Relaxed structures: Zr2TeSe

In Zr2TeSe, every Zr atom was replaced by Ti, Sn or Hf. Each began in the structure of Zr2TeSe, and the atoms and the lattice relaxed within its symmetry.

Zr2TeSe (P-6m2), relaxed in r2SCAN (VASP):
{"group": "P-6m2", "cell": {"a": 3.64, "c": 7.667}, "sites": [["Se", "1c", "1/3", "2/3", 0], ["Te", "1b", 0, 0, 0.5], ["Zr", "2i", "2/3", "1/3", 0.2347]]}

Zr2TeSe (P-6m2), relaxed in PBEsol (GPAW):
{"group": "P-6m2", "cell": {"a": 3.574, "c": 7.617}, "sites": [["Se", "1c", "1/3", "2/3", 0], ["Te", "1b", 0, 0, 0.5], ["Zr", "2i", "2/3", "1/3", 0.2345]]}

Zr2TeSe (P-6m2), relaxed in AM05 (VASP):
{"group": "P-6m2", "cell": {"a": 3.571, "c": 7.641}, "sites": [["Se", "1c", "1/3", "2/3", 0], ["Te", "1b", 0, 0, 0.5], ["Zr", "2i", "2/3", "1/3", 0.2343]]}

Zr2TeSe (P-6m2), relaxed in BEEF-vdW (VASP):
{"group": "P-6m2", "cell": {"a": 3.637, "c": 7.751}, "sites": [["Se", "1c", "1/3", "2/3", 0], ["Te", "1b", 0, 0, 0.5], ["Zr", "2i", "2/3", "1/3", 0.2349]]}

Ti2TeSe (P-6m2), unstable to distortion according to a learned potential, relaxed in PBEsol (GPAW):
{"group": "P-6m2", "cell": {"a": 3.471, "c": 7.028}, "sites": [["Se", "1c", "1/3", "2/3", 0], ["Te", "1b", 0, 0, 0.5], ["Ti", "2i", "2/3", "1/3", 0.2318]]}

Ti2TeSe (P-6m2), unstable to distortion according to a learned potential, relaxed in BEEF-vdW (VASP):
{"group": "P-6m2", "cell": {"a": 3.553, "c": 7.09}, "sites": [["Se", "1c", "1/3", "2/3", 0], ["Te", "1b", 0, 0, 0.5], ["Ti", "2i", "2/3", "1/3", 0.2321]]}

Sn2TeSe (P-6m2), unstable to distortion according to a learned potential, relaxed in r2SCAN (VASP):
{"group": "P-6m2", "cell": {"a": 4.276, "c": 7.658}, "sites": [["Se", "1c", "1/3", "2/3", 0], ["Sn", "2i", "2/3", "1/3", 0.2367], ["Te", "1b", 0, 0, 0.5]]}

Sn2TeSe (P-6m2), unstable to distortion according to a learned potential, relaxed in PBEsol (GPAW):
{"group": "P-6m2", "cell": {"a": 4.181, "c": 7.624}, "sites": [["Se", "1c", "1/3", "2/3", 0], ["Sn", "2i", "2/3", "1/3", 0.2366], ["Te", "1b", 0, 0, 0.5]]}

Sn2TeSe (P-6m2), unstable to distortion according to a learned potential, relaxed in BEEF-vdW (VASP):
{"group": "P-6m2", "cell": {"a": 4.361, "c": 7.752}, "sites": [["Se", "1c", "1/3", "2/3", 0], ["Sn", "2i", "2/3", "1/3", 0.2367], ["Te", "1b", 0, 0, 0.5]]}

Hf2TeSe (P-6m2), unstable to distortion according to a learned potential, relaxed in PBEsol (GPAW):
{"group": "P-6m2", "cell": {"a": 3.522, "c": 7.651}, "sites": [["Hf", "2i", "2/3", "1/3", 0.2343], ["Se", "1c", "1/3", "2/3", 0], ["Te", "1b", 0, 0, 0.5]]}

Hf2TeSe (P-6m2), unstable to distortion according to a learned potential, relaxed in AM05 (VASP):
{"group": "P-6m2", "cell": {"a": 3.509, "c": 7.646}, "sites": [["Hf", "2i", "2/3", "1/3", 0.2339], ["Se", "1c", "1/3", "2/3", 0], ["Te", "1b", 0, 0, 0.5]]}

Hf2TeSe (P-6m2), unstable to distortion according to a learned potential, relaxed in BEEF-vdW (VASP):
{"group": "P-6m2", "cell": {"a": 3.564, "c": 7.787}, "sites": [["Hf", "2i", "2/3", "1/3", 0.2348], ["Se", "1c", "1/3", "2/3", 0], ["Te", "1b", 0, 0, 0.5]]}

Ti2TeSe (P-6m2), held on the lattice of Zr2TeSe, relaxed in r2SCAN (VASP):
{"group": "P-6m2", "cell": {"a": 3.64, "c": 7.667}, "sites": [["Se", "1c", "1/3", "2/3", 0], ["Te", "1b", 0, 0, 0.5], ["Ti", "2i", "2/3", "1/3", 0.2308]]}

Ti2TeSe (P-6m2), held on the lattice of Zr2TeSe, relaxed in PBEsol (GPAW):
{"group": "P-6m2", "cell": {"a": 3.574, "c": 7.617}, "sites": [["Se", "1c", "1/3", "2/3", 0], ["Te", "1b", 0, 0, 0.5], ["Ti", "2i", "2/3", "1/3", 0.2303]]}

Ti2TeSe (P-6m2), held on the lattice of Zr2TeSe, relaxed in BEEF-vdW (VASP):
{"group": "P-6m2", "cell": {"a": 3.637, "c": 7.751}, "sites": [["Se", "1c", "1/3", "2/3", 0], ["Te", "1b", 0, 0, 0.5], ["Ti", "2i", "2/3", "1/3", 0.2309]]}
